Computed properties of RhAu5 (C2/m)

The starting structure is a calculated one from the Alexandria database (agm003196083).

r2SCAN: meta-GGA DFT (our DFT code), gave the structure
HSE06: hybrid DFT (our DFT code), relaxed for itself
PBEsol: plane-wave DFT (our DFT code), relaxed for itself
PET-OMat-S: machine-learned potential, relaxed for itself

Computing times, on virtual CPUs of a shared AMD EPYC server
Method | k-points | One run
r2SCAN (our DFT code) | 13×13×7 | 91 s on 2 CPUs
r2SCAN (VASP) | 13×13×7 | not given
PBEsol (our DFT code) | 13×13×7 | 1.8 min on 1 CPU
LAK (VASP) | 13×13×7 | not given
HSE06 (our DFT code) | 11×11×6 | 78 s on 12 CPUs
PET-OMat-S | n/a | under 1 s on 1 CPU
One run is the wall time to compute the 6-atom cell from scratch, at fixed geometry with those k-points, plus any analysis of its bands, orbitals and charges, which differs between methods.

HSE06 tends to make a metal's bands too wide and its moments too large, so a GGA is often nearer to measurement. The density of states is a broadened average over interpolated bands, and can be 20% or more from the value at the Fermi level itself.

data_RhAu5
_symmetry_space_group_name_H-M 'C2/m'
_symmetry_Int_Tables_number 12
_cell_length_a 12.32
_cell_length_b 2.863
_cell_length_c 5.922
_cell_angle_alpha 90
_cell_angle_beta 104.09
_cell_angle_gamma 90
loop_
_atom_site_label
_atom_site_fract_x
_atom_site_fract_y
_atom_site_fract_z
Rh1 0 0 0
Au1 0 0 0.5
Au2 0.6656 0 0.3263
Au3 0.338 0 0.1624

Property | Method and value
Formation energy (eV/atom) | r2SCAN gives 0.077, HSE06 gives 0.090, PBEsol gives 0.080, PET-OMat-S gives 0.063
Volume per atom (Å³) | r2SCAN gives 16.88, HSE06 gives 16.85, PBEsol gives 16.41, PET-OMat-S gives 17.27
Bulk modulus (GPa) | PET-OMat-S gives 146
Density of states at E_F (states/eV per atom) | r2SCAN gives 0.62, HSE06 gives 0.41, PBEsol gives 0.66

It has no band gap in r2SCAN, and the states at the Fermi level are mainly Rh d. It has none in HSE06 either.

At 0 K, PET-OMat-S finds no imaginary vibration in a supercell of 12 atoms. In r2SCAN it is unstable against its elements.